Relaxed structures: GdCo3B2

In GdCo3B2, every Gd atom was replaced by Y, Zr or Dy. Each began in the structure of GdCo3B2, and the atoms and the lattice relaxed within its symmetry.

ZrCo3B2 (P6/mmm), relaxed in PBEsol (VASP):
{"group": "P6/mmm", "cell": {"a": 4.791, "c": 3.026}, "sites": [["B", "2c", "1/3", "2/3", 0], ["Co", "3g", 0, 0.5, 0.5], ["Zr", "1a", 0, 0, 0]]}

ZrCo3B2 (P6/mmm), held on the lattice of GdCo3B2, spin-polarized, relaxed in PBEsol (VASP):
{"group": "P6/mmm", "cell": {"a": 4.973, "c": 2.965}, "sites": [["B", "2c", "1/3", "2/3", 0], ["Co", "3g", 0, 0.5, 0.5], ["Zr", "1a", 0, 0, 0]]}
